Monoclinic AgCu2Ru5 from first principles

AgCu2Ru5 was derived from AgCu2Al5 (Cm; itself made from Al by substitution) by replacing Al by Ru.

The geometry is from r2SCAN (500 eV cutoff) under symmetry constraints. Values from the hybrid HSE06 and the machine-learned potential PET-OMat-S follow a separate relaxation.

Computing times, on virtual CPUs of a shared AMD EPYC server
Method | k-points | One run
r2SCAN | 13×13×4 | 4.8 min on 1 CPU
HSE06 | 11×11×3 | 1.9 min on 8 CPUs
PET-OMat-S | n/a | under 1 s on 1 CPU
One run is the wall time to compute the 8-atom cell from scratch, at fixed geometry with those k-points, plus any analysis of its bands, orbitals and charges, which differs between methods.

HSE06 tends to make a metal's bands too wide and its moments too large, so a GGA is often nearer to measurement. The density of states is a broadened average over interpolated bands, and can be 20% or more from the value at the Fermi level itself.

Method | Formation energy (eV/atom) | Volume per atom (Å³) | Bulk modulus (GPa) | Density of states at E_F (states/eV per atom)
r2SCAN | 0.325 | 13.54 | n/a | 0.90
HSE06 | 0.378 | 13.53 | n/a | 0.57
PET-OMat-S | 0.321 | 13.86 | 199 | n/a

It has no band gap in r2SCAN, and the states at the Fermi level are mainly Ru d. It has none in HSE06 either.

At 0 K, PET-OMat-S finds no imaginary vibration in a supercell of 32 atoms. In r2SCAN it is unstable against its elements.

The crystal is monoclinic (Cm). Its primitive cell in extended XYZ format, in Å:
8
Lattice="4.5232 -1.3483 -0.1237 4.5232 1.3483 -0.1237 -1.91 0 8.9316" pbc="T T T"
Ru 0.095 0 0.048
Ru 1.374 0 3.163
Ru 5.672 0 5.427
Ru 3.071 0 6.751
Ru 0.693 0 7.735
Cu 6.628 0 0.934
Cu 3.938 0 2.054
Ag 8.03 0 4.161